Relaxed structures: Os2Si3

In Os2Si3, one Si atom in 24 (9-fold site) was replaced by P or Ge. All runs used one cell of 40 atoms, in which the atoms and the lattice relaxed.

Os2Si3 (Pbcn), relaxed in PBEsol (VASP):
{"group": "Pbcn", "cell": {"a": 11.149, "b": 8.971, "c": 5.582}, "sites": [["Os", "4c", 0, 0.0381, 0.25], ["Os", "4c", 0, 0.424, 0.75], ["Os", "8d", 0.2454, 0.1868, 0.2359], ["Si", "8d", 0.0738, 0.2056, 0.9434], ["Si", "8d", 0.1299, 0.3923, 0.3945], ["Si", "8d", 0.1815, 0.0633, 0.5891]]}

Os2Si3 (Pbcn), relaxed in r2SCAN (VASP):
{"group": "Pbcn", "cell": {"a": 11.202, "b": 8.967, "c": 5.598}, "sites": [["Os", "4c", 0, 0.0372, 0.25], ["Os", "4c", 0, 0.423, 0.75], ["Os", "8d", 0.2448, 0.1872, 0.2376], ["Si", "8d", 0.0743, 0.2048, 0.9426], ["Si", "8d", 0.1322, 0.3963, 0.3971], ["Si", "8d", 0.1805, 0.0636, 0.5896]]}

P substituting for Si (9-fold site) in Os2Si3 (Pbcn), 1 in 24, relaxed in PBEsol (VASP):
40
Lattice="0.0176 0.0071 -5.6242 0.0133 -8.9385 0.0115 -11.1014 0.0164 0.0353" pbc="T T T"
Si -6.351 -6.3 -5.293
Si -10.269 -1.816 -5.248
Si -3.534 -5.049 -5.097
Si -2.012 -0.575 -5.089
Si -9.601 -5.353 -4.998
Si -6.849 -1.105 -4.997
Os -2.715 -7.278 -4.266
Os -2.821 -2.817 -4.273
Os -5.544 -8.256 -4.203
Os -8.402 -7.294 -4.155
Os -5.546 -4.116 -4.197
Os 0.011 -3.77 -4.194
Os -0.008 -8.601 -4.145
Os -8.264 -2.838 -4.123
Si -1.491 -5.367 -3.382
Si -4.045 -0.904 -3.384
Si -7.558 -5.056 -3.299
Si -9.049 -0.583 -3.341
Si -4.722 -6.304 -3.096
Si -0.81 -1.813 -3.087
Si -10.281 -7.023 -2.505
Si -6.372 -2.629 -2.471
Si -1.95 -8.339 -2.284
Si -3.535 -3.873 -2.289
Si -7.011 -8.006 -2.23
Si -9.668 -3.443 -2.171
Os -2.816 -6.107 -1.459
Os -2.694 -1.633 -1.465
Os -5.551 -4.792 -1.382
Os -5.543 -0.677 -1.398
Os -8.257 -6.125 -1.315
Os -11.085 -5.124 -1.349
Os -8.372 -1.584 -1.301
Os -11.048 -0.288 -1.3
Si -4.058 -7.995 -0.574
Si -1.487 -3.544 -0.569
P -9.001 -8.323 -0.537
Si -7.591 -3.874 -0.515
Si -0.808 -7.089 -0.268
Si -4.702 -2.635 -0.302

P substituting for Si (9-fold site) in Os2Si3 (Pbcn), 1 in 24, relaxed in r2SCAN (VASP):
40
Lattice="0.0196 0.0066 -5.6386 0.0145 -8.9369 0.0108 -11.1578 0.018 0.0391" pbc="T T T"
Si -6.39 -6.293 -5.299
Si -10.315 -1.806 -5.247
Si -3.561 -5.05 -5.108
Si -2.014 -0.577 -5.096
Si -9.636 -5.323 -5.023
Si -6.866 -1.109 -5.023
Os -2.726 -7.273 -4.268
Os -2.838 -2.815 -4.274
Os -5.571 -8.249 -4.213
Os -8.455 -7.282 -4.171
Os -5.57 -4.124 -4.203
Os 0.012 -3.76 -4.202
Os -0.015 -8.606 -4.143
Os -8.297 -2.833 -4.146
Si -1.529 -5.324 -3.378
Si -4.032 -0.861 -3.379
Si -9.103 -0.58 -3.355
Si -7.588 -5.053 -3.313
Si -4.742 -6.294 -3.108
Si -0.819 -1.805 -3.093
Si -10.329 -7.023 -2.502
Si -6.407 -2.638 -2.469
Si -1.941 -8.336 -2.29
Si -7.075 -8.045 -2.252
Si -3.564 -3.871 -2.291
Si -9.694 -3.472 -2.188
Os -2.836 -6.11 -1.454
Os -2.701 -1.634 -1.458
Os -5.579 -4.782 -1.38
Os -5.567 -0.685 -1.402
Os -8.29 -6.123 -1.33
Os -11.142 -5.127 -1.347
Os -8.416 -1.582 -1.315
Os -11.101 -0.277 -1.288
Si -4.053 -8.026 -0.563
Si -1.515 -3.573 -0.556
P -9.044 -8.314 -0.546
Si -7.628 -3.871 -0.524
Si -0.82 -7.096 -0.273
Si -4.718 -2.644 -0.306

Ge substituting for Si (9-fold site) in Os2Si3 (Pbcn), 1 in 24, relaxed in PBEsol (VASP):
40
Lattice="0.0075 -0.0031 -5.5901 -0.0076 -8.9886 -0.005 -11.1533 -0.0095 0.0148" pbc="T T T"
Si -6.406 -6.34 -5.265
Si -10.337 -1.871 -5.253
Si -3.552 -5.067 -5.101
Si -2.018 -0.578 -5.093
Si -9.705 -5.46 -4.985
Si -6.96 -1.051 -4.995
Os -2.749 -7.316 -4.275
Os -2.845 -2.822 -4.27
Os -0.022 -8.656 -4.167
Os -5.587 -8.314 -4.202
Os -5.577 -4.153 -4.19
Os -0.009 -3.817 -4.183
Os -8.422 -7.289 -4.072
Os -8.317 -2.826 -4.11
Si -1.46 -5.47 -3.382
Si -4.123 -0.968 -3.385
Si -7.607 -5.059 -3.295
Si -9.106 -0.575 -3.283
Si -4.748 -6.34 -3.123
Si -0.824 -1.852 -3.104
Si -10.352 -7.138 -2.479
Si -6.405 -2.658 -2.467
Si -2.031 -8.425 -2.306
Si -3.55 -3.932 -2.297
Si -6.955 -7.934 -2.21
Si -9.703 -3.56 -2.191
Os -2.85 -6.183 -1.479
Os -2.75 -1.682 -1.474
Os -0.014 -5.185 -1.389
Os -5.576 -4.843 -1.395
Os -5.586 -0.682 -1.401
Os -0.03 -0.36 -1.376
Os -8.314 -6.14 -1.316
Os -8.42 -1.729 -1.316
Si -4.127 -8.038 -0.594
Si -1.447 -3.517 -0.585
Ge -9.088 -8.436 -0.5
Si -7.604 -3.93 -0.492
Si -0.833 -7.155 -0.314
Si -4.751 -2.656 -0.325

Ge substituting for Si (9-fold site) in Os2Si3 (Pbcn), 1 in 24, relaxed in r2SCAN (VASP):
40
Lattice="0.0074 -0.0033 -5.6062 -0.008 -8.9864 -0.0053 -11.2077 -0.0098 0.0146" pbc="T T T"
Si -6.443 -6.331 -5.275
Si -10.384 -1.865 -5.264
Si -3.585 -5.069 -5.113
Si -2.016 -0.581 -5.106
Si -9.732 -5.428 -5.013
Si -7.012 -1.022 -5.025
Os -2.757 -7.311 -4.278
Os -2.865 -2.818 -4.274
Os -0.023 -8.662 -4.18
Os -5.613 -8.304 -4.213
Os -5.605 -4.162 -4.197
Os -0.009 -3.807 -4.196
Os -8.47 -7.283 -4.093
Os -8.351 -2.822 -4.132
Si -1.494 -5.43 -3.378
Si -4.114 -0.93 -3.381
Si -7.637 -5.06 -3.31
Si -9.163 -0.579 -3.297
Si -4.768 -6.331 -3.133
Si -0.834 -1.844 -3.117
Si -10.397 -7.143 -2.483
Si -6.442 -2.664 -2.467
Si -2.029 -8.42 -2.311
Si -3.582 -3.928 -2.302
Si -7.01 -7.964 -2.234
Si -9.727 -3.593 -2.211
Os -2.87 -6.184 -1.474
Os -2.757 -1.685 -1.47
Os -0.013 -5.193 -1.395
Os -5.602 -4.832 -1.394
Os -5.611 -0.69 -1.404
Os -0.031 -0.351 -1.38
Os -8.347 -6.141 -1.33
Os -8.468 -1.733 -1.33
Si -4.119 -8.073 -0.582
Si -1.484 -3.557 -0.572
Ge -9.142 -8.432 -0.506
Si -7.633 -3.928 -0.498
Si -0.843 -7.16 -0.32
Si -4.77 -2.663 -0.327
